Relaxed structures: SnCd2Se2Te

In SnCd2Se2Te, one Se atom in 8 (next to 3 Cd and 3 Sn) was replaced by P, S or As. All runs used one cell of 24 atoms, in which the atoms and the lattice relaxed.

SnCd2Se2Te (P3m1), relaxed in PBEsol (VASP):
{"group": "P3m1", "cell": {"a": 4.147, "c": 10.094}, "sites": [["Cd", "1a", 0, 0, 0.3112], ["Cd", "1b", "1/3", "2/3", 0.0038], ["Se", "1a", 0, 0, 0.8528], ["Se", "1c", "2/3", "1/3", 0.1611], ["Sn", "1c", "2/3", "1/3", 0.6806], ["Te", "1b", "1/3", "2/3", 0.4906]]}

P substituting for Se (next to 3 Cd and 3 Sn) in SnCd2Se2Te (P3m1), 1 in 8, relaxed in PBEsol (VASP):
{"group": "P3m1", "cell": {"a": 8.229, "c": 10.08}, "sites": [["Cd", "1a", 0, 0, 0.6898], ["Cd", "1b", "1/3", "2/3", 0.9958], ["Cd", "3d", 0.001, 0.5005, 0.6879], ["Cd", "3d", 0.3212, 0.1606, 0.0018], ["P", "1a", 0, 0, 0.1529], ["Se", "1c", "2/3", "1/3", 0.8416], ["Se", "3d", 0.0017, 0.5008, 0.1491], ["Se", "3d", 0.167, 0.334, 0.8386], ["Sn", "1c", "2/3", "1/3", 0.3207], ["Sn", "3d", 0.1598, 0.3196, 0.3129], ["Te", "1b", "1/3", "2/3", 0.5037], ["Te", "3d", 0.3323, 0.1661, 0.5082]]}

S substituting for Se (next to 3 Cd and 3 Sn) in SnCd2Se2Te (P3m1), 1 in 8, relaxed in PBEsol (VASP):
{"group": "P3m1", "cell": {"a": 8.273, "c": 10.061}, "sites": [["Cd", "1a", 0, 0, 0.6879], ["Cd", "1b", "1/3", "2/3", 0.9957], ["Cd", "3d", 0.3243, 0.1621, 0.0003], ["Cd", "3d", 0.5011, 0.0023, 0.6899], ["S", "1a", 0, 0, 0.1491], ["Se", "1c", "2/3", "1/3", 0.8394], ["Se", "3d", 0.166, 0.3321, 0.8396], ["Se", "3d", 0.5006, 0.0011, 0.1457], ["Sn", "1c", "2/3", "1/3", 0.3188], ["Sn", "3d", 0.1649, 0.3298, 0.3168], ["Te", "1b", "1/3", "2/3", 0.5075], ["Te", "3d", 0.3331, 0.1666, 0.5083]]}

As substituting for Se (next to 3 Cd and 3 Sn) in SnCd2Se2Te (P3m1), 1 in 8, relaxed in PBEsol (VASP):
{"group": "P3m1", "cell": {"a": 8.251, "c": 10.107}, "sites": [["As", "1a", 0, 0, 0.1467], ["Cd", "1a", 0, 0, 0.692], ["Cd", "1b", "1/3", "2/3", 0.9971], ["Cd", "3d", 0.0037, 0.5018, 0.6865], ["Cd", "3d", 0.3313, 0.1657, 0.9977], ["Se", "1c", "2/3", "1/3", 0.8427], ["Se", "3d", 0.0029, 0.5014, 0.1518], ["Se", "3d", 0.1681, 0.3362, 0.8381], ["Sn", "1c", "2/3", "1/3", 0.323], ["Sn", "3d", 0.1614, 0.3228, 0.3146], ["Te", "1b", "1/3", "2/3", 0.5017], ["Te", "3d", 0.3321, 0.166, 0.5102]]}
